Crystal record: Pd2NiSi6 (P-3m1)

This crystal was derived from Co2NiSi6 (P-3m1; itself made from CoSi2 by substitution) by replacing Co by Pd.

How was it computed?
PBE: plane-wave DFT (GPAW), gave the structure
PET-OMat-S: machine-learned potential, relaxed for itself
LDA: plane-wave DFT (VASP), relaxed for itself

Computing times, on virtual CPUs of a shared server
Method | k-points | One run
PBE (GPAW) | 10×10×4 | 2.9 min on 2 CPUs
LDA (VASP) | 10×10×4 | not given
LAK (VASP) | 10×10×4 | not given
PET-OMat-S | n/a | under 1 s on 1 CPU
One run is the wall time to compute the 9-atom cell from scratch, at fixed geometry with those k-points, plus any analysis of its bands, orbitals and charges, which differs between methods.

The density of states is a broadened average over interpolated bands, and can be 20% or more from the value at the Fermi level itself. The properties listed below are for a state with no moment on Ni.

What does the calculation predict?
Property | PBE | PET-OMat-S | LDA
Formation energy (eV/atom) | −0.222 | −0.246 | −0.327
Volume per atom (Å³) | 15.47 | 15.32 | 14.73
Bulk modulus (GPa) | n/a | 126 | n/a
Density of states at E_F (states/eV per atom) | 0.34 | n/a | 0.32

It has no band gap in PBE, and the states at the Fermi level are mainly Ni d, Pd d and Si s.

What is known of its stability?
At 0 K, PET-OMat-S finds no imaginary vibration in a supercell of 36 atoms.

Where are the atoms?
The crystal is trigonal (P-3m1). Its primitive cell in POSCAR format:
Pd2NiSi6
1.0
3.9977 0 0
-1.9989 3.4621 0
0 0 10.0563
Si Pd Ni
6 2 1
Direct
0.3333 0.6667 0.9251
0 0 0.767
0 0 0.233
0.6667 0.3333 0.0749
0.6667 0.3333 0.5795
0.3333 0.6667 0.4205
0.3333 0.6667 0.6718
0.6667 0.3333 0.3282
0 0 0